Crystal record: Sm3FeO6 (Cmc21)

The starting structure is Materials Project mp-1105484.

VASP relaxed the atoms and the lattice in PBE+U, with PBE PAW potentials (O, Fe_pv, Sm_3), a 520 eV cutoff, Gaussian smearing of 0.05 eV, U = 5.3 eV on Fe d and 3×3×4 k-points along the computed cell's own vectors. r2SCAN was run once at that geometry, with no U, from the same starting spins. The spins are collinear and spin–orbit coupling is left out, so no moment has an orbital part. An atom's moment is the part within a sphere round it, so the atoms' moments needn't add up to the cell's. In a test, such moments on V to Ni lay typically 0.2 to 0.4 μB from measured ordered moments. In a test, a search of spin orders like the one below ended with antiparallel spins for three in four known antiferromagnets, and with parallel ones for seven in eight ferromagnets.

Computing times, on virtual CPUs of a shared Intel Xeon server
Method | k-points | Work | Runs | Total CPU time
PBE+U (VASP) | 3×3×4 | 1 cell of 20 atoms, relaxed | 3 | 32 min
r2SCAN (VASP) | 3×3×4 | 1 cell of 20 atoms, fixed geometry | 1 | 29 min
A total includes any relaxation, mostly from another method's geometry, and further runs for band edges, spin states, other properties or references, whose cells and meshes can differ.

The 4f electrons of Sm are frozen in the core, as in Sm³⁺, so no computed moment includes theirs. By Hund's rules the free ion has 0.71 μB, from spin and orbit together, and a crystal's field can lower that. The PBE+U formation energy is against the pure elements, each relaxed by the same method but with no U on Fe. It includes the fitted corrections of Wang et al. (2021) that the Materials Project uses: −0.687 eV for each O and −2.256 eV for each Fe. In a test on known compounds, such values lay typically 0.05 eV per atom from measured enthalpies, and over 0.18 in one case of ten. It doesn't show whether the crystal is stable against other compounds.

Net spin moment of the 20-atom cell, without the 4f electrons of Sm: PBE+U gives 10.00 μB, r2SCAN gives 10.00 μB
Formation energy: PBE+U gives −3.346 eV/atom
Volume: PBE+U gives 14.63 Å³ per atom

In PBE+U the state given has parallel spins, and a gap at the computed k-points. Its spins started with sizes of 5 μB on Fe. The crystal was first relaxed from a start with parallel spins, and one other pattern of signs was then tried at that geometry. The first state is the one given. The other had antiparallel spins that cancel, and lay 2 meV per atom of Fe above it. So small a difference leaves the true order open. The relaxation kept the symmetry of the atoms and their starting spins. Any distortions of under 0.02 Å were then averaged out.

The crystal is orthorhombic, Cmc21 (No. 36), with a = 9.133 Å, b = 11.452 Å, c = 5.595 Å. These and the sites are of the conventional cell, and the computed one has 20 atoms.

Element | Site | Position | Spin moment in PBE+U, without the 4f electrons of Sm (μB) | Spin moment in r2SCAN, without the 4f electrons of Sm (μB)
O | 8b | 0.1600, 0.0143, 0.7288 | 0.00 | 0.00
O | 8b | 0.1563, 0.2377, 0.2508 | 0.15 | 0.20
O | 4a | 0, 0.4599, 0.2812 | 0.15 | 0.20
O | 4a | 0, 0.7157, 0.2636 | 0.12 | 0.16
Fe | 4a | 0, 0.3078, 0.4262 | 4.17 | 3.95
Sm | 8b | 0.3068, 0.1059, 0.4573 | 0.01 | 0.01
Sm | 4a | 0, 0.1030, 0.0024 | 0.01 | 0.00